Relaxed structures: MnBi2Se2Te2

Sheets with different numbers of (0001) layers were taken from layered MnBi2Se2Te2, stacked as in the bulk. Indices refer to the conventional cell of the ordered crystal (R-3m). Each sheet stands free in vacuum, and its atoms and in-plane lattice relaxed.

MnBi2Se2Te2 (R-3m), spin-polarized, relaxed in PBE+D3(BJ) (VASP):
{"group": "R-3m", "cell": {"a": 4.146, "c": 39.366}, "sites": [["Bi", "6c", 0, 0, 0.4175], ["Mn", "3a", 0, 0, 0], ["Se", "6c", 0, 0, 0.2992], ["Te", "6c", 0, 0, 0.1307]]}

A sheet of MnBi2Se2Te2 (R-3m), 1 layer, spin-polarized, relaxed in PBE+D3(BJ) (VASP):
7
Lattice="4.1347 0 0 -2.0674 3.5808 0 0 0 23.2858" pbc="T T F"
Te 0 0 6.477
Bi 0 2.387 8.309
Se 2.067 1.194 10.291
Mn 0 0 11.643
Se 0 2.387 12.995
Bi 2.067 1.194 14.976
Te 0 0 16.809

A sheet of MnBi2Se2Te2 (R-3m), 2 layers, spin-polarized, relaxed in PBE+D3(BJ) (VASP):
14
Lattice="4.1409 0 0 -2.0704 3.5861 0 0 0 36.4049" pbc="T T F"
Te 0 0 6.479
Bi 0 2.391 8.308
Se 2.07 1.195 10.286
Mn 0 0 11.633
Se 0 2.391 12.981
Bi 2.07 1.195 14.952
Te 0 0 16.787
Te 0 2.391 19.618
Bi 2.07 1.195 21.453
Se 0 0 23.424
Mn 0 2.391 24.772
Se 2.07 1.195 26.119
Bi 0 0 28.097
Te 0 2.391 29.926
